Relaxed structures: Rh2As

In Rh2As, one As atom in 8 was replaced by P, Sn or Sb. All runs used one cell of 24 atoms, in which the atoms and the lattice relaxed.

Rh2As (Fm-3m), relaxed in PBEsol (Quantum ESPRESSO):
{"group": "Fm-3m", "cell": {"a": 5.676}, "sites": [["As", "4a", 0, 0, 0], ["Rh", "8c", 0.25, 0.25, 0.25]]}

P substituting for As in Rh2As (Fm-3m), 1 in 8, relaxed in r2SCAN (VASP):
{"group": "Fm-3m", "cell": {"a": 11.346}, "sites": [["As", "4b", 0, 0, 0.5], ["As", "24d", 0, 0.25, 0.25], ["P", "4a", 0, 0, 0], ["Rh", "32f", 0.1224, 0.1224, 0.1224], ["Rh", "32f", 0.1254, 0.1254, 0.3746]]}

P substituting for As in Rh2As (Fm-3m), 1 in 8, relaxed in PBEsol (Quantum ESPRESSO):
{"group": "Fm-3m", "cell": {"a": 11.307}, "sites": [["As", "4b", 0, 0, 0.5], ["As", "24d", 0, 0.25, 0.25], ["P", "4a", 0, 0, 0], ["Rh", "32f", 0.1223, 0.1223, 0.1223], ["Rh", "32f", 0.1254, 0.1254, 0.3746]]}

Sn substituting for As in Rh2As (Fm-3m), 1 in 8, relaxed in r2SCAN (VASP):
{"group": "Fm-3m", "cell": {"a": 11.477}, "sites": [["As", "4b", 0, 0, 0.5], ["As", "24d", 0, 0.25, 0.25], ["Rh", "32f", 0.1239, 0.1239, 0.3761], ["Rh", "32f", 0.1304, 0.1304, 0.1304], ["Sn", "4a", 0, 0, 0]]}

Sn substituting for As in Rh2As (Fm-3m), 1 in 8, relaxed in PBEsol (Quantum ESPRESSO):
{"group": "Fm-3m", "cell": {"a": 11.434}, "sites": [["As", "4b", 0, 0, 0.5], ["As", "24d", 0, 0.25, 0.25], ["Rh", "32f", 0.1239, 0.1239, 0.3761], ["Rh", "32f", 0.1302, 0.1302, 0.1302], ["Sn", "4a", 0, 0, 0]]}

Sb substituting for As in Rh2As (Fm-3m), 1 in 8, relaxed in r2SCAN (VASP):
{"group": "Fm-3m", "cell": {"a": 11.47}, "sites": [["As", "4b", 0, 0, 0.5], ["As", "24d", 0, 0.25, 0.25], ["Rh", "32f", 0.1243, 0.1243, 0.3757], ["Rh", "32f", 0.1291, 0.1291, 0.1291], ["Sb", "4a", 0, 0, 0]]}

Sb substituting for As in Rh2As (Fm-3m), 1 in 8, relaxed in PBEsol (Quantum ESPRESSO):
{"group": "Fm-3m", "cell": {"a": 11.43}, "sites": [["As", "4b", 0, 0, 0.5], ["As", "24d", 0, 0.25, 0.25], ["Rh", "32f", 0.1243, 0.1243, 0.3757], ["Rh", "32f", 0.1291, 0.1291, 0.1291], ["Sb", "4a", 0, 0, 0]]}
